Relaxed structures: HfPd6Ag

In HfPd6Ag, one Ag atom in 4 was replaced by Mg, Cu or Au. All runs used one cell of 32 atoms, in which the atoms and the lattice relaxed.

HfPd6Ag (P4/mmm), relaxed in r2SCAN:
{"group": "P4/mmm", "cell": {"a": 3.975, "c": 7.939}, "sites": [["Ag", "1b", 0, 0, 0.5], ["Hf", "1a", 0, 0, 0], ["Pd", "1c", 0.5, 0.5, 0], ["Pd", "1d", 0.5, 0.5, 0.5], ["Pd", "4i", 0, 0.5, 0.2454]]}

HfPd6Ag (P4/mmm), relaxed in PBEsol:
{"group": "P4/mmm", "cell": {"a": 3.936, "c": 7.899}, "sites": [["Ag", "1b", 0, 0, 0.5], ["Hf", "1a", 0, 0, 0], ["Pd", "1c", 0.5, 0.5, 0], ["Pd", "1d", 0.5, 0.5, 0.5], ["Pd", "4i", 0, 0.5, 0.2468]]}

Mg substituting for Ag in HfPd6Ag (P4/mmm), 1 in 4, relaxed in r2SCAN:
{"group": "I4/mmm", "cell": {"a": 7.94, "c": 15.887}, "sites": [["Ag", "2b", 0, 0, 0.5], ["Ag", "4c", 0, 0.5, 0], ["Hf", "4d", 0, 0.5, 0.25], ["Hf", "4e", 0, 0, 0.25], ["Mg", "2a", 0, 0, 0], ["Pd", "8f", 0.25, 0.25, 0.25], ["Pd", "8h", 0.2485, 0.2485, 0], ["Pd", "16n", 0, 0.249, 0.1267], ["Pd", "16n", 0, 0.2508, 0.3727]]}

Mg substituting for Ag in HfPd6Ag (P4/mmm), 1 in 4, relaxed in PBEsol:
{"group": "I4/mmm", "cell": {"a": 7.871, "c": 15.793}, "sites": [["Ag", "2b", 0, 0, 0.5], ["Ag", "4c", 0, 0.5, 0], ["Hf", "4d", 0, 0.5, 0.25], ["Hf", "4e", 0, 0, 0.25], ["Mg", "2a", 0, 0, 0], ["Pd", "8f", 0.25, 0.25, 0.25], ["Pd", "8h", 0.2497, 0.2497, 0], ["Pd", "16n", 0, 0.2493, 0.126], ["Pd", "16n", 0, 0.2505, 0.3734]]}

Cu substituting for Ag in HfPd6Ag (P4/mmm), 1 in 4, relaxed in r2SCAN:
{"group": "I4/mmm", "cell": {"a": 7.923, "c": 15.827}, "sites": [["Ag", "2b", 0, 0, 0.5], ["Ag", "4c", 0, 0.5, 0], ["Cu", "2a", 0, 0, 0], ["Hf", "4d", 0, 0.5, 0.25], ["Hf", "4e", 0, 0, 0.2508], ["Pd", "8f", 0.25, 0.25, 0.25], ["Pd", "8h", 0.2449, 0.2449, 0], ["Pd", "16n", 0, 0.2464, 0.1259], ["Pd", "16n", 0, 0.251, 0.3733]]}

Cu substituting for Ag in HfPd6Ag (P4/mmm), 1 in 4, relaxed in PBEsol:
{"group": "I4/mmm", "cell": {"a": 7.848, "c": 15.75}, "sites": [["Ag", "2b", 0, 0, 0.5], ["Ag", "4c", 0, 0.5, 0], ["Cu", "2a", 0, 0, 0], ["Hf", "4d", 0, 0.5, 0.25], ["Hf", "4e", 0, 0, 0.2508], ["Pd", "8f", 0.25, 0.25, 0.25], ["Pd", "8h", 0.2455, 0.2455, 0], ["Pd", "16n", 0, 0.2466, 0.1253], ["Pd", "16n", 0, 0.251, 0.374]]}

Au substituting for Ag in HfPd6Ag (P4/mmm), 1 in 4, relaxed in r2SCAN:
{"group": "I4/mmm", "cell": {"a": 7.943, "c": 15.913}, "sites": [["Ag", "2b", 0, 0, 0.5], ["Ag", "4c", 0, 0.5, 0], ["Au", "2a", 0, 0, 0], ["Hf", "4d", 0, 0.5, 0.25], ["Hf", "4e", 0, 0, 0.2506], ["Pd", "8f", 0.25, 0.25, 0.25], ["Pd", "8h", 0.2492, 0.2492, 0], ["Pd", "16n", 0, 0.2496, 0.1277], ["Pd", "16n", 0, 0.2496, 0.3728]]}

Au substituting for Ag in HfPd6Ag (P4/mmm), 1 in 4, relaxed in PBEsol:
{"group": "I4/mmm", "cell": {"a": 7.869, "c": 15.823}, "sites": [["Ag", "2b", 0, 0, 0.5], ["Ag", "4c", 0, 0.5, 0], ["Au", "2a", 0, 0, 0], ["Hf", "4d", 0, 0.5, 0.25], ["Hf", "4e", 0, 0, 0.2506], ["Pd", "8f", 0.25, 0.25, 0.25], ["Pd", "8h", 0.2494, 0.2494, 0], ["Pd", "16n", 0, 0.2498, 0.1269], ["Pd", "16n", 0, 0.2498, 0.3735]]}
